Relaxed structures: AlB2

In AlB2, one Al atom in 8 was replaced by Fe, Cd or Hg. All runs used one cell of 24 atoms, in which the atoms and the lattice relaxed.

Fe substituting for Al in AlB2 (P6/mmm), 1 in 8, relaxed in PBEsol (VASP):
{"group": "P6/mmm", "cell": {"a": 5.969, "c": 6.42}, "sites": [["Al", "1b", 0, 0, 0.5], ["Al", "3f", 0, 0.5, 0], ["Al", "3g", 0, 0.5, 0.5], ["B", "4h", "1/3", "2/3", 0.2431], ["B", "12o", 0.1648, 0.3296, 0.248], ["Fe", "1a", 0, 0, 0]]}

Fe substituting for Al in AlB2 (P6/mmm), 1 in 8, relaxed in r2SCAN (VASP):
{"group": "P6/mmm", "cell": {"a": 5.959, "c": 6.421}, "sites": [["Al", "1b", 0, 0, 0.5], ["Al", "3f", 0, 0.5, 0], ["Al", "3g", 0, 0.5, 0.5], ["B", "4h", "1/3", "2/3", 0.2434], ["B", "12o", 0.165, 0.33, 0.2493], ["Fe", "1a", 0, 0, 0]]}

Cd substituting for Al in AlB2 (P6/mmm), 1 in 8, relaxed in PBEsol (VASP):
{"group": "P6/mmm", "cell": {"a": 6.054, "c": 6.663}, "sites": [["Al", "1b", 0, 0, 0.5], ["Al", "3f", 0, 0.5, 0], ["Al", "3g", 0, 0.5, 0.5], ["B", "4h", "1/3", "2/3", 0.2538], ["B", "12o", 0.1683, 0.3365, 0.2616], ["Cd", "1a", 0, 0, 0]]}

Cd substituting for Al in AlB2 (P6/mmm), 1 in 8, relaxed in r2SCAN (VASP):
{"group": "P6/mmm", "cell": {"a": 6.05, "c": 6.674}, "sites": [["Al", "1b", 0, 0, 0.5], ["Al", "3f", 0, 0.5, 0], ["Al", "3g", 0, 0.5, 0.5], ["B", "4h", "1/3", "2/3", 0.2542], ["B", "12o", 0.1684, 0.3369, 0.2624], ["Cd", "1a", 0, 0, 0]]}

Hg substituting for Al in AlB2 (P6/mmm), 1 in 8, relaxed in PBEsol (VASP):
{"group": "P6/mmm", "cell": {"a": 6.065, "c": 6.72}, "sites": [["Al", "1b", 0, 0, 0.5], ["Al", "3f", 0, 0.5, 0], ["Al", "3g", 0, 0.5, 0.5], ["B", "4h", "1/3", "2/3", 0.2533], ["B", "12o", 0.1685, 0.3371, 0.266], ["Hg", "1a", 0, 0, 0]]}

Hg substituting for Al in AlB2 (P6/mmm), 1 in 8, relaxed in r2SCAN (VASP):
{"group": "P6/mmm", "cell": {"a": 6.062, "c": 6.738}, "sites": [["Al", "1b", 0, 0, 0.5], ["Al", "3f", 0, 0.5, 0], ["Al", "3g", 0, 0.5, 0.5], ["B", "4h", "1/3", "2/3", 0.2537], ["B", "12o", 0.1687, 0.3375, 0.267], ["Hg", "1a", 0, 0, 0]]}
